ZnLaScO4 (I4mm)

This crystal was derived from MgLaScO4 (I4mm; itself made from MgLa2O4 by substitution) by replacing Mg by Zn.

Method
Structure relaxed by PBEsol in the program VASP. Relaxed separately: the machine-learned potential SevenNet-l3i5.

Computing times, on virtual CPUs of a shared server
Method | k-points | One run
PBEsol (VASP) | 7×7×7 | 2 min on 1 CPU
SevenNet-l3i5 | n/a | under 1 s on 1 CPU
One run is the wall time to compute the 7-atom cell from scratch, at fixed geometry with those k-points, plus any analysis of its bands, orbitals and charges, which differs between methods.

A machine-learned potential finds that this structure, once disturbed, distorts and gains at least 220 meV per atom.

Structure
The crystal is tetragonal (I4mm). Its primitive cell in POSCAR format:
ZnLaScO4
1.0
0 -3.8439 0
-3.8439 0 0
1.9219 -1.9219 -5.9135
O Zn Sc La
4 1 1 1
Direct
0.49 0.01 0.0201
0.99 0.51 0.0201
0.82 0.18 0.3601
0.2025 0.7975 0.595
0.9892 0.0108 0.0216
0.3681 0.6319 0.2638
0.6403 0.3597 0.7193

Zn has 5 O at 1.92 to 2.00 Å.

Properties
Property | PBEsol | SevenNet-l3i5
Band gap (eV) | 0.41 | n/a
Formation energy (eV/atom) | −2.639 | −2.556
Volume per atom (Å³) | 12.48 | 12.92
Harmonic-mean electron mass (m_e) | 0.662 | n/a
Harmonic-mean hole mass (m_e) | 0.71 | n/a

In PBEsol the gap is indirect; the valence edge is mainly O p and Zn d; the conduction edge is mainly Sc d and La d. Local-orbital PBE in the program SIESTA disagrees on the band gap, giving 0.71 eV.

Stability
At 0 K, SevenNet-l3i5 finds it unstable, with imaginary vibration at the zone centre (down to 197i cm⁻¹).